Relaxed structures: Cu2ZnSiS4

In Cu2ZnSiS4, one S atom in 16 (site 2 of 3) was replaced by O or I. All runs used one cell of 32 atoms, in which the atoms and the lattice relaxed.

O substituting for S (site 2 of 3) in Cu2ZnSiS4 (Pmn21), 1 in 16, relaxed in HSE06:
32
Lattice="0 6.5162 6.1605 0 -6.4389 6.0799 7.3157 0.0387 6.1202" pbc="T T T"
Cu 2.063 1.034 2.976
Zn 0 -2.254 3.052
S 1.918 -1.079 3.83
O 0 2.4 4.406
Si 0 2.266 6.002
Si 0 -4.295 6.142
Cu 1.76 -1.067 6.139
Cu 5.498 -1.064 6.074
Zn 3.639 2.312 6.198
S 1.728 -5.357 6.822
S 1.685 1.165 6.809
S 5.587 1.121 6.862
S 0 4.219 6.89
S 0 -2.341 6.973
S 3.652 -2.022 7.073
Cu 5.253 1.073 9.096
Cu 1.833 1.165 9.125
Si 3.653 -2.064 9.206
Si 3.663 4.413 9.246
Zn 0 -2.446 9.374
S 3.659 -4.076 9.918
S 1.908 -1.051 9.902
S 5.408 5.427 9.942
S 5.398 -1.041 9.951
S 3.657 2.402 9.959
S 0 2.147 10.164
Cu 1.818 -1.025 12.194
Cu 5.555 -1.028 12.259
Zn 3.677 2.351 12.318
S 5.631 1.204 12.929
S 3.664 -1.984 13.194
Cu 5.482 1.203 15.245

O substituting for S (site 2 of 3) in Cu2ZnSiS4 (Pmn21), 1 in 16, relaxed in PBEsol:
32
Lattice="0 6.3437 6.0372 0 -6.3167 6.0092 7.214 0.0135 6.0232" pbc="T T T"
Zn 0 -2.218 2.981
Cu 1.825 1.1 3.022
S 1.845 -1.022 3.789
O 0 2.195 4.225
Si 0 2.135 5.867
Si 0 -4.222 6.049
Cu 1.751 -1.091 6.028
Cu 5.419 -1.045 5.987
Zn 3.613 2.213 6.085
S 1.689 1.072 6.718
S 0 4.114 6.712
S 1.707 -5.276 6.808
S 5.507 1.054 6.822
S 0 -2.247 6.852
S 3.61 -1.987 6.932
Cu 1.825 1.102 8.977
Cu 5.389 1.114 9.046
Si 3.615 -2.044 9.074
Si 3.599 4.286 9.088
Zn 0 -2.431 9.193
S 3.592 -4.077 9.768
S 1.854 -1.038 9.774
S 5.369 -1.008 9.812
S 3.622 2.253 9.782
S 5.36 5.292 9.788
S 0 2.026 9.94
Cu 1.795 -1.032 12.011
Cu 5.463 -1.078 12.052
Zn 3.601 2.226 12.108
S 5.525 1.086 12.741
S 3.604 -1.973 12.955
Cu 5.389 1.115 15

O substituting for S (site 2 of 3) in Cu2ZnSiS4 (Pmn21), 1 in 16, relaxed in r2SCAN:
32
Lattice="0 6.4265 6.1058 0 -6.3706 6.0475 7.2632 0.0279 6.0767" pbc="T T T"
Zn 0 -2.23 3.016
Cu 1.977 1.052 2.988
S 1.88 -1.049 3.818
O 0 2.304 4.328
Si 0 2.203 5.94
Cu 5.455 -1.05 6.032
Si 0 -4.251 6.099
Cu 1.754 -1.073 6.087
Zn 3.622 2.261 6.147
S 1.719 -5.311 6.816
S 1.686 1.12 6.774
S 5.544 1.088 6.846
S 0 4.17 6.81
S 0 -2.287 6.917
S 3.63 -1.999 7.009
Si 3.632 -2.047 9.146
Cu 1.828 1.133 9.059
Cu 5.286 1.08 9.065
Si 3.632 4.352 9.175
Zn 0 -2.44 9.29
S 1.879 -1.041 9.85
S 3.629 -4.069 9.853
S 5.383 -1.021 9.895
S 3.634 2.329 9.882
S 5.384 5.358 9.879
S 0 2.09 10.063
Cu 1.808 -1.022 12.108
Cu 5.509 -1.045 12.163
Zn 3.641 2.289 12.224
S 5.577 1.148 12.851
S 3.634 -1.972 13.086
Cu 5.435 1.161 15.135

O substituting for S (site 2 of 3) in Cu2ZnSiS4 (Pmn21), 1 in 16, relaxed in r2SCAN+D4:
32
Lattice="0 6.3752 6.0558 0 -6.3449 6.0245 7.2212 0.0152 6.0402" pbc="T T T"
Zn 0 -2.231 2.99
Cu 1.826 1.102 3.032
S 1.857 -1.039 3.79
O 0 2.226 4.258
Si 0 2.152 5.886
Cu 1.748 -1.091 6.043
Cu 5.425 -1.045 6.003
Si 0 -4.243 6.069
Zn 3.616 2.228 6.102
S 1.684 1.09 6.724
S 0 4.118 6.737
S 1.704 -5.289 6.819
S 5.518 1.071 6.835
S 0 -2.28 6.875
S 3.613 -2.003 6.967
Cu 1.824 1.106 8.997
Si 3.616 -2.053 9.097
Cu 5.395 1.117 9.072
Si 3.605 4.307 9.113
Zn 0 -2.442 9.224
S 3.595 -4.074 9.795
S 1.864 -1.052 9.795
S 5.364 -1.024 9.83
S 3.626 2.286 9.811
S 5.357 5.308 9.811
S 0 2.049 9.99
Cu 1.796 -1.03 12.043
Cu 5.474 -1.076 12.083
Zn 3.605 2.243 12.142
S 5.537 1.106 12.764
S 3.609 -1.988 13.007
Cu 5.397 1.121 15.037

O substituting for S (site 2 of 3) in Cu2ZnSiS4 (Pmn21), 1 in 16, relaxed in HISS:
32
Lattice="0 6.4919 6.1286 0 -6.4236 6.0576 7.2784 0.0341 6.0931" pbc="T T T"
Zn 0 -2.251 3.035
Cu 2 1.05 2.99
S 1.905 -1.085 3.805
O 0 2.39 4.377
Si 0 2.25 5.967
Si 0 -4.287 6.117
Cu 1.754 -1.067 6.11
Cu 5.47 -1.056 6.052
Zn 3.625 2.297 6.164
S 1.717 -5.335 6.802
S 5.561 1.123 6.838
S 1.678 1.163 6.767
S 0 -2.347 6.946
S 0 4.189 6.855
S 3.635 -2.034 7.047
Cu 1.819 1.146 9.081
Cu 5.278 1.084 9.083
Si 3.636 -2.068 9.167
Si 3.643 4.39 9.202
Zn 0 -2.444 9.329
S 3.637 -4.066 9.878
S 1.899 -1.064 9.856
S 5.373 -1.051 9.898
S 3.641 2.392 9.914
S 5.38 5.393 9.892
S 0 2.143 10.121
Cu 1.808 -1.022 12.145
Cu 5.525 -1.033 12.204
Zn 3.653 2.331 12.257
S 5.6 1.197 12.86
S 3.644 -2 13.14
Cu 5.459 1.18 15.174

I substituting for S (site 2 of 3) in Cu2ZnSiS4 (Pmn21), 1 in 16, spin-polarized, relaxed in HSE06:
32
Lattice="0 6.5495 6.356 0 -6.4676 6.271 7.3858 0.041 6.3135" pbc="T T T"
Cu 2.231 0.974 2.875
Zn 0 -2.162 3.346
I 0 1.948 3.785
S 2.048 -1.059 3.975
Si 0 -4.313 6.306
Cu 5.587 -1.147 6.3
Cu 1.889 -0.988 6.308
Zn 3.626 2.34 6.392
Si 0 2.295 6.638
S 1.784 -5.386 6.903
S 0 -2.253 6.936
S 5.602 1.123 6.946
S 1.759 1.154 7.249
S 3.685 -2.046 7.362
S 0 4.317 7.379
Cu 5.155 1.015 9.189
Zn 0 -2.031 9.27
Si 3.661 -2.107 9.516
Cu 1.882 1.167 9.558
Si 3.724 4.401 9.558
S 3.686 -4.099 10.27
S 1.918 -1.074 10.267
S 5.338 -1.018 10.289
S 3.699 2.409 10.313
S 5.468 5.434 10.31
S 0 2.191 10.518
Cu 1.799 -1.106 12.613
Cu 5.496 -0.947 12.622
Zn 3.759 2.381 12.706
S 5.627 1.195 13.563
S 3.701 -2.005 13.675
Cu 5.504 1.208 15.871

I substituting for S (site 2 of 3) in Cu2ZnSiS4 (Pmn21), 1 in 16, spin-polarized, relaxed in PBEsol:
32
Lattice="0 6.4226 6.2401 0 -6.3551 6.1698 7.3221 0.0338 6.2049" pbc="T T T"
Cu 2.208 0.95 2.85
Zn 0 -2.133 3.266
I 0 1.956 3.724
S 1.995 -1.026 3.928
Si 0 -4.248 6.235
Cu 5.525 -1.139 6.194
Cu 1.869 -0.991 6.197
Zn 3.596 2.271 6.272
Si 0 2.211 6.497
S 1.798 -5.333 6.826
S 0 -2.155 6.815
S 5.524 1.056 6.861
S 1.773 1.082 7.138
S 3.654 -1.999 7.181
S 0 4.266 7.197
Zn 0 -1.911 9.111
Cu 5.114 0.984 9.055
Si 3.634 -2.069 9.347
Cu 1.86 1.141 9.39
Si 3.688 4.319 9.382
S 3.665 -4.079 10.089
S 1.897 -1.021 10.129
S 5.328 -0.993 10.133
S 3.657 2.309 10.124
S 5.425 5.367 10.164
S 0 2.11 10.308
Cu 1.797 -1.105 12.399
Cu 5.453 -0.958 12.402
Zn 3.726 2.304 12.477
S 5.549 1.116 13.343
S 3.668 -1.965 13.386
Cu 5.463 1.175 15.595

I substituting for S (site 2 of 3) in Cu2ZnSiS4 (Pmn21), 1 in 16, spin-polarized, relaxed in r2SCAN:
32
Lattice="0 6.4849 6.3141 0 -6.398 6.2237 7.3505 0.0434 6.2689" pbc="T T T"
Cu 2.227 0.96 2.863
Zn 0 -2.131 3.317
I 0 1.944 3.755
S 2.026 -1.038 3.963
Si 0 -4.27 6.265
Cu 5.552 -1.132 6.251
Cu 1.88 -0.977 6.26
Zn 3.608 2.308 6.34
Si 0 2.276 6.592
S 1.791 -5.345 6.871
S 0 -2.194 6.883
S 5.559 1.096 6.916
S 1.761 1.127 7.207
S 3.667 -2.014 7.284
S 0 4.309 7.319
Cu 5.124 1.004 9.131
Zn 0 -1.964 9.201
Si 3.645 -2.08 9.445
Cu 1.871 1.154 9.483
Si 3.705 4.361 9.49
S 3.677 -4.082 10.19
S 1.903 -1.041 10.217
S 5.324 -0.995 10.232
S 3.673 2.36 10.235
S 5.447 5.4 10.262
S 0 2.157 10.427
Cu 1.798 -1.089 12.52
Cu 5.471 -0.934 12.529
Zn 3.742 2.351 12.609
S 5.59 1.171 13.476
S 3.684 -1.971 13.553
Cu 5.479 1.198 15.752

I substituting for S (site 2 of 3) in Cu2ZnSiS4 (Pmn21), 1 in 16, spin-polarized, relaxed in r2SCAN+D4:
32
Lattice="0 6.459 6.2975 0 -6.3646 6.1993 7.3175 0.0472 6.2484" pbc="T T T"
Cu 2.222 0.955 2.848
Zn 0 -2.114 3.314
I 0 1.928 3.743
S 2.016 -1.029 3.954
Si 0 -4.247 6.241
Cu 5.527 -1.124 6.226
Cu 1.871 -0.964 6.238
Zn 3.59 2.304 6.318
Si 0 2.281 6.576
S 1.787 -5.319 6.843
S 0 -2.177 6.857
S 5.53 1.092 6.892
S 1.754 1.128 7.186
S 3.65 -1.999 7.258
S 0 4.305 7.308
Cu 5.095 1.003 9.096
Zn 0 -1.952 9.167
Si 3.628 -2.066 9.413
Cu 1.861 1.151 9.452
Si 3.689 4.346 9.462
S 3.661 -4.062 10.156
S 1.89 -1.032 10.185
S 5.301 -0.982 10.202
S 3.657 2.349 10.205
S 5.428 5.379 10.234
S 0 2.153 10.391
Cu 1.79 -1.077 12.475
Cu 5.447 -0.917 12.487
Zn 3.728 2.351 12.567
S 5.564 1.175 13.434
S 3.668 -1.951 13.506
Cu 5.456 1.198 15.701

I substituting for S (site 2 of 3) in Cu2ZnSiS4 (Pmn21), 1 in 16, spin-polarized, relaxed in HISS:
32
Lattice="0 6.5321 6.3411 0 -6.4476 6.2534 7.3473 0.0423 6.2972" pbc="T T T"
Cu 2.217 0.968 2.869
Zn 0 -2.151 3.342
I 0 1.933 3.779
S 2.04 -1.065 3.959
Si 0 -4.297 6.288
Cu 5.559 -1.135 6.28
Cu 1.879 -0.976 6.29
Zn 3.612 2.338 6.369
Si 0 2.3 6.64
S 1.774 -5.358 6.88
S 0 -2.254 6.927
S 5.573 1.132 6.924
S 1.749 1.167 7.225
S 3.664 -2.05 7.349
S 0 4.304 7.375
Zn 0 -2.035 9.247
Cu 5.13 1.01 9.166
Si 3.641 -2.104 9.489
Cu 1.867 1.161 9.534
Si 3.706 4.386 9.533
S 3.667 -4.08 10.247
S 1.906 -1.081 10.231
S 5.308 -1.023 10.256
S 3.681 2.41 10.29
S 5.441 5.409 10.275
S 0 2.202 10.498
Cu 1.788 -1.093 12.577
Cu 5.469 -0.934 12.587
Zn 3.736 2.38 12.666
S 5.598 1.21 13.522
S 3.683 -2.007 13.646
Cu 5.48 1.203 15.831
